Relaxed structures: Cu2ZnSnS4

The amount of Si in Cu2ZnSnS4 was varied, by putting it in place of one Sn atom in cells of 64 and 40 atoms. In each cell the atoms and the lattice relaxed.

Si substituting for Sn in Cu2ZnSnS4 (I-4), 12.5% Si, relaxed in HSE06:
{"group": "I-4", "cell": {"a": 10.874, "c": 21.638}, "sites": [["Cu", "2a", 0, 0, 0], ["Cu", "2b", 0, 0, 0.5], ["Cu", "4f", 0, 0.5, 0.501], ["Cu", "8g", 0.0002, 0.2544, 0.1276], ["Cu", "8g", 0.0018, 0.7509, 0.6249], ["Cu", "8g", 0.2452, 0.7463, 0.25], ["S", "8g", 0.1144, 0.6157, 0.1927], ["S", "8g", 0.1189, 0.8747, 0.0651], ["S", "8g", 0.1198, 0.3773, 0.0633], ["S", "8g", 0.1201, 0.1243, 0.4348], ["S", "8g", 0.1208, 0.3774, 0.5648], ["S", "8g", 0.1274, 0.1294, 0.1863], ["S", "8g", 0.1275, 0.1294, 0.6858], ["S", "8g", 0.1293, 0.6308, 0.6865], ["Si", "2c", 0, 0.5, 0.25], ["Sn", "2d", 0, 0.5, 0.75], ["Sn", "4e", 0, 0, 0.2502], ["Sn", "8g", 0.2494, 0.2506, 0.4998], ["Zn", "8g", 0.0009, 0.2491, 0.8748], ["Zn", "8g", 0.0016, 0.7445, 0.3728]]}

Si substituting for Sn in Cu2ZnSnS4 (I-4), 12.5% Si, relaxed in PBEsol:
{"group": "I-4", "cell": {"a": 10.706, "c": 21.409}, "sites": [["Cu", "2a", 0, 0, 0], ["Cu", "2b", 0, 0, 0.5], ["Cu", "4f", 0, 0.5, 0.5011], ["Cu", "8g", 0.0004, 0.2546, 0.1276], ["Cu", "8g", 0.0022, 0.7509, 0.6251], ["Cu", "8g", 0.2451, 0.7462, 0.2499], ["S", "8g", 0.1136, 0.8766, 0.0661], ["S", "8g", 0.1148, 0.3798, 0.0643], ["S", "8g", 0.1158, 0.3796, 0.566], ["S", "8g", 0.1161, 0.62, 0.1919], ["S", "8g", 0.1178, 0.1191, 0.434], ["S", "8g", 0.1297, 0.1343, 0.6849], ["S", "8g", 0.1298, 0.1344, 0.1854], ["S", "8g", 0.1323, 0.6362, 0.6856], ["Si", "2c", 0, 0.5, 0.25], ["Sn", "2d", 0, 0.5, 0.75], ["Sn", "4e", 0, 0, 0.2501], ["Sn", "8g", 0.2494, 0.2506, 0.4999], ["Zn", "8g", 0.0011, 0.2487, 0.8749], ["Zn", "8g", 0.0012, 0.7449, 0.3729]]}

Si substituting for Sn in Cu2ZnSnS4 (I-4), 12.5% Si, relaxed in r2SCAN:
{"group": "I-4", "cell": {"a": 10.788, "c": 21.54}, "sites": [["Cu", "2a", 0, 0, 0], ["Cu", "2b", 0, 0, 0.5], ["Cu", "4f", 0, 0.5, 0.5011], ["Cu", "8g", 0.0005, 0.2545, 0.1276], ["Cu", "8g", 0.0021, 0.7509, 0.625], ["Cu", "8g", 0.2451, 0.7462, 0.2499], ["S", "8g", 0.1153, 0.6181, 0.1923], ["S", "8g", 0.1158, 0.8759, 0.0657], ["S", "8g", 0.1168, 0.3789, 0.0639], ["S", "8g", 0.1178, 0.3788, 0.5655], ["S", "8g", 0.1186, 0.1213, 0.4343], ["S", "8g", 0.1289, 0.1323, 0.6853], ["S", "8g", 0.1289, 0.1324, 0.1858], ["S", "8g", 0.1312, 0.6341, 0.686], ["Si", "2c", 0, 0.5, 0.25], ["Sn", "2d", 0, 0.5, 0.75], ["Sn", "4e", 0, 0, 0.2502], ["Sn", "8g", 0.2494, 0.2506, 0.4999], ["Zn", "8g", 0.001, 0.2489, 0.8749], ["Zn", "8g", 0.0014, 0.7447, 0.3728]]}

Si substituting for Sn in Cu2ZnSnS4 (I-4), 20% Si, relaxed in HSE06:
{"group": "I-4", "cell": {"a": 12.128, "c": 10.79}, "sites": [["Cu", "2a", 0, 0, 0], ["Cu", "2c", 0, 0.5, 0.25], ["Cu", "8g", 0.0992, 0.8028, 0.7431], ["Cu", "8g", 0.1011, 0.2962, 0.499], ["S", "8g", 0.045, 0.1395, 0.6134], ["S", "8g", 0.0455, 0.6495, 0.374], ["S", "8g", 0.0497, 0.1445, 0.1295], ["S", "8g", 0.0579, 0.6514, 0.8691], ["S", "8g", 0.2468, 0.7495, 0.1306], ["Si", "2b", 0, 0, 0.5], ["Sn", "8g", 0.0969, 0.2991, 0.999], ["Zn", "2d", 0, 0.5, 0.75], ["Zn", "8g", 0.0974, 0.8035, 0.2567]]}

Si substituting for Sn in Cu2ZnSnS4 (I-4), 20% Si, relaxed in PBEsol:
{"group": "I-4", "cell": {"a": 11.936, "c": 10.681}, "sites": [["Cu", "2a", 0, 0, 0], ["Cu", "2c", 0, 0.5, 0.25], ["Cu", "8g", 0.0994, 0.803, 0.7429], ["Cu", "8g", 0.1016, 0.2962, 0.4997], ["S", "8g", 0.04, 0.6496, 0.3722], ["S", "8g", 0.0446, 0.1437, 0.6148], ["S", "8g", 0.0499, 0.1399, 0.1314], ["S", "8g", 0.0633, 0.6517, 0.8665], ["S", "8g", 0.2449, 0.2531, 0.3682], ["Si", "2b", 0, 0, 0.5], ["Sn", "8g", 0.0963, 0.2997, 0.9991], ["Zn", "2d", 0, 0.5, 0.75], ["Zn", "8g", 0.0978, 0.8033, 0.2565]]}

Si substituting for Sn in Cu2ZnSnS4 (I-4), 20% Si, relaxed in r2SCAN:
{"group": "I-4", "cell": {"a": 12.028, "c": 10.745}, "sites": [["Cu", "2a", 0, 0, 0], ["Cu", "2c", 0, 0.5, 0.25], ["Cu", "8g", 0.0994, 0.803, 0.743], ["Cu", "8g", 0.1014, 0.2961, 0.4993], ["S", "8g", 0.0422, 0.6496, 0.3729], ["S", "8g", 0.0448, 0.1417, 0.6141], ["S", "8g", 0.0497, 0.1417, 0.1306], ["S", "8g", 0.0612, 0.6515, 0.8676], ["S", "8g", 0.2468, 0.7468, 0.1313], ["Si", "2b", 0, 0, 0.5], ["Sn", "8g", 0.0965, 0.2995, 0.9991], ["Zn", "2d", 0, 0.5, 0.75], ["Zn", "8g", 0.0976, 0.8034, 0.2566]]}
